Trigonal CuMn2IO6 from first principles

This crystal was modelled from AgNi2IO6 (R3) by replacing Ag by Cu, then replacing Ni by Mn.

The geometry is from r2SCAN (our DFT code, 500 eV cutoff) under symmetry constraints. Single-point runs followed with the hybrid HSE06 (our DFT code).

Computing times, on virtual CPUs of a shared Intel Xeon server
Method | k-points | One run
r2SCAN (our DFT code) | 7×7×7 | 3.2 min on 4 CPUs
r2SCAN (VASP) | 7×7×7 | not given
HISS (our DFT code) | 4×4×4 | 4.4 min on 2 CPUs
HSE06 (our DFT code) | 7×7×7 | 4 min on 12 CPUs
HSE06 (VASP) | 4×4×4 | not given
One run is the wall time to compute the 10-atom cell from scratch, at fixed geometry with those k-points, plus any analysis of its bands, orbitals and charges, which differs between methods.

Spin-orbit coupling is left out of the properties listed below, though the crystal holds I. The formation energy's elemental references include the I2 molecule and antiferromagnetic fcc Mn. Bulk CuMn2IO6 was computed with parallel spins. At its relaxed geometry under PBEsol, the lower of two antiparallel starts ends within 15 meV per magnetic atom, so the true order is left open.

The crystal is trigonal (R3). Its primitive cell in fractional coordinates:
a, b, c = 5.596, 5.596, 5.596 Å; α, β, γ = 56.75°, 56.75°, 56.75°
O 0.1382 0.5577 0.9113
O 0.5577 0.9113 0.1382
O 0.9113 0.1382 0.5577
O 0.4265 0.0822 0.6566
O 0.0822 0.6566 0.4265
O 0.6566 0.4265 0.0822
Mn 0.7943 0.7943 0.7943
Mn 0.2714 0.2714 0.2714
Cu 0.0275 0.0275 0.0275
I 0.4819 0.4819 0.4819

Property | r2SCAN | HSE06
Band gap (eV) | 0.20 | 0.90
Formation energy (eV/atom) | −1.084 | n/a
Spin moment per atom (μB) | 0.80 | 0.80
Volume per atom (Å³) | 11.46 | n/a

The r2SCAN gap is so narrow that the bands may be crossed or inverted. The hybrid HISS in our DFT code disagrees on the band gap, giving 1.34 eV. The machine-learned potential CHGNet 0.3.0 disagrees on the volume per atom, giving 12.62 Å³. PBEsol+DMFT in the program w2dynamics has no result, as it moved more charge than its fixed density allows.

At 0 K, the machine-learned potential CHGNet 0.3.0 finds no imaginary vibration in a supercell of 80 atoms.